Relaxed structures: Ni3CuIn2

In Ni3CuIn2, every In atom was replaced by Al, Sn or Bi. Each began in the structure of Ni3CuIn2, and the atoms and the lattice relaxed within its symmetry.

Ni3CuIn2 (P-6m2), unstable to distortion according to a learned potential, relaxed in PBE (our DFT code):
{"group": "P-6m2", "cell": {"a": 4.34, "c": 5.309}, "sites": [["Cu", "1a", 0, 0, 0], ["In", "1b", 0, 0, 0.5], ["In", "1c", "1/3", "2/3", 0], ["Ni", "1d", "1/3", "2/3", 0.5], ["Ni", "2i", "2/3", "1/3", 0.2518]]}

Ni3CuIn2 (P-6m2), unstable to distortion according to a learned potential, relaxed in AM05 (VASP):
{"group": "P-6m2", "cell": {"a": 4.266, "c": 5.211}, "sites": [["Cu", "1a", 0, 0, 0], ["In", "1b", 0, 0, 0.5], ["In", "1c", "1/3", "2/3", 0], ["Ni", "1d", "1/3", "2/3", 0.5], ["Ni", "2i", "2/3", "1/3", 0.2516]]}

Ni3CuIn2 (P-6m2), unstable to distortion according to a learned potential, relaxed in r2SCAN (our DFT code):
{"group": "P-6m2", "cell": {"a": 4.284, "c": 5.237}, "sites": [["Cu", "1a", 0, 0, 0], ["In", "1b", 0, 0, 0.5], ["In", "1c", "1/3", "2/3", 0], ["Ni", "1d", "1/3", "2/3", 0.5], ["Ni", "2i", "2/3", "1/3", 0.2516]]}

Ni3CuIn2 (P-6m2), unstable to distortion according to a learned potential, relaxed in LDA (CP2K):
{"group": "P-6m2", "cell": {"a": 4.233, "c": 5.159}, "sites": [["Cu", "1a", 0, 0, 0], ["In", "1b", 0, 0, 0.5], ["In", "1c", "1/3", "2/3", 0], ["Ni", "1d", "1/3", "2/3", 0.5], ["Ni", "2i", "2/3", "1/3", 0.2522]]}

Ni3CuAl2 (P-6m2), unstable to distortion according to a learned potential, relaxed in AM05 (VASP):
{"group": "P-6m2", "cell": {"a": 4.01, "c": 4.957}, "sites": [["Al", "1b", 0, 0, 0.5], ["Al", "1c", "1/3", "2/3", 0], ["Cu", "1a", 0, 0, 0], ["Ni", "1d", "1/3", "2/3", 0.5], ["Ni", "2i", "2/3", "1/3", 0.2505]]}

Ni3CuAl2 (P-6m2), unstable to distortion according to a learned potential, relaxed in r2SCAN (our DFT code):
{"group": "P-6m2", "cell": {"a": 4.015, "c": 4.967}, "sites": [["Al", "1b", 0, 0, 0.5], ["Al", "1c", "1/3", "2/3", 0], ["Cu", "1a", 0, 0, 0], ["Ni", "1d", "1/3", "2/3", 0.5], ["Ni", "2i", "2/3", "1/3", 0.2504]]}

Ni3CuAl2 (P-6m2), unstable to distortion according to a learned potential, relaxed in LDA (CP2K):
{"group": "P-6m2", "cell": {"a": 3.96, "c": 4.901}, "sites": [["Al", "1b", 0, 0, 0.5], ["Al", "1c", "1/3", "2/3", 0], ["Cu", "1a", 0, 0, 0], ["Ni", "1d", "1/3", "2/3", 0.5], ["Ni", "2i", "2/3", "1/3", 0.251]]}

Ni3CuSn2 (P-6m2), relaxed in AM05 (VASP):
{"group": "P-6m2", "cell": {"a": 4.249, "c": 5.265}, "sites": [["Cu", "1a", 0, 0, 0], ["Ni", "1d", "1/3", "2/3", 0.5], ["Ni", "2i", "2/3", "1/3", 0.2491], ["Sn", "1b", 0, 0, 0.5], ["Sn", "1c", "1/3", "2/3", 0]]}

Ni3CuSn2 (P-6m2), relaxed in r2SCAN (our DFT code):
{"group": "P-6m2", "cell": {"a": 4.27, "c": 5.297}, "sites": [["Cu", "1a", 0, 0, 0], ["Ni", "1d", "1/3", "2/3", 0.5], ["Ni", "2i", "2/3", "1/3", 0.2489], ["Sn", "1b", 0, 0, 0.5], ["Sn", "1c", "1/3", "2/3", 0]]}

Ni3CuSn2 (P-6m2), relaxed in LDA (CP2K):
{"group": "P-6m2", "cell": {"a": 4.211, "c": 5.221}, "sites": [["Cu", "1a", 0, 0, 0], ["Ni", "1d", "1/3", "2/3", 0.5], ["Ni", "2i", "2/3", "1/3", 0.2503], ["Sn", "1b", 0, 0, 0.5], ["Sn", "1c", "1/3", "2/3", 0]]}

Ni3CuBi2 (P-6m2), unstable to distortion according to a learned potential, relaxed in AM05 (VASP):
{"group": "P-6m2", "cell": {"a": 4.453, "c": 5.446}, "sites": [["Bi", "1b", 0, 0, 0.5], ["Bi", "1c", "1/3", "2/3", 0], ["Cu", "1a", 0, 0, 0], ["Ni", "1d", "1/3", "2/3", 0.5], ["Ni", "2i", "2/3", "1/3", 0.2507]]}

Ni3CuBi2 (P-6m2), unstable to distortion according to a learned potential, relaxed in r2SCAN (our DFT code):
{"group": "P-6m2", "cell": {"a": 4.476, "c": 5.493}, "sites": [["Bi", "1b", 0, 0, 0.5], ["Bi", "1c", "1/3", "2/3", 0], ["Cu", "1a", 0, 0, 0], ["Ni", "1d", "1/3", "2/3", 0.5], ["Ni", "2i", "2/3", "1/3", 0.2501]]}

Ni3CuBi2 (P-6m2), unstable to distortion according to a learned potential, relaxed in LDA (CP2K):
{"group": "P-6m2", "cell": {"a": 4.424, "c": 5.388}, "sites": [["Bi", "1b", 0, 0, 0.5], ["Bi", "1c", "1/3", "2/3", 0], ["Cu", "1a", 0, 0, 0], ["Ni", "1d", "1/3", "2/3", 0.5], ["Ni", "2i", "2/3", "1/3", 0.2525]]}

Ni3CuBi2 (P-6m2), held on the lattice of Ni3CuIn2, relaxed in PBE (our DFT code):
{"group": "P-6m2", "cell": {"a": 4.34, "c": 5.309}, "sites": [["Bi", "1b", 0, 0, 0.5], ["Bi", "1c", "1/3", "2/3", 0], ["Cu", "1a", 0, 0, 0], ["Ni", "1d", "1/3", "2/3", 0.5], ["Ni", "2i", "2/3", "1/3", 0.2501]]}

Ni3CuBi2 (P-6m2), held on the lattice of Ni3CuIn2, relaxed in AM05 (VASP):
{"group": "P-6m2", "cell": {"a": 4.266, "c": 5.21}, "sites": [["Bi", "1b", 0, 0, 0.5], ["Bi", "1c", "1/3", "2/3", 0], ["Cu", "1a", 0, 0, 0], ["Ni", "1d", "1/3", "2/3", 0.5], ["Ni", "2i", "2/3", "1/3", 0.2499]]}

Ni3CuBi2 (P-6m2), held on the lattice of Ni3CuIn2, relaxed in r2SCAN (our DFT code):
{"group": "P-6m2", "cell": {"a": 4.285, "c": 5.236}, "sites": [["Bi", "1b", 0, 0, 0.5], ["Bi", "1c", "1/3", "2/3", 0], ["Cu", "1a", 0, 0, 0], ["Ni", "1d", "1/3", "2/3", 0.5], ["Ni", "2i", "2/3", "1/3", 0.2497]]}

Ni3CuBi2 (P-6m2), held on the lattice of Ni3CuIn2, relaxed in LDA (CP2K):
{"group": "P-6m2", "cell": {"a": 4.233, "c": 5.159}, "sites": [["Bi", "1b", 0, 0, 0.5], ["Bi", "1c", "1/3", "2/3", 0], ["Cu", "1a", 0, 0, 0], ["Ni", "1d", "1/3", "2/3", 0.5], ["Ni", "2i", "2/3", "1/3", 0.2505]]}
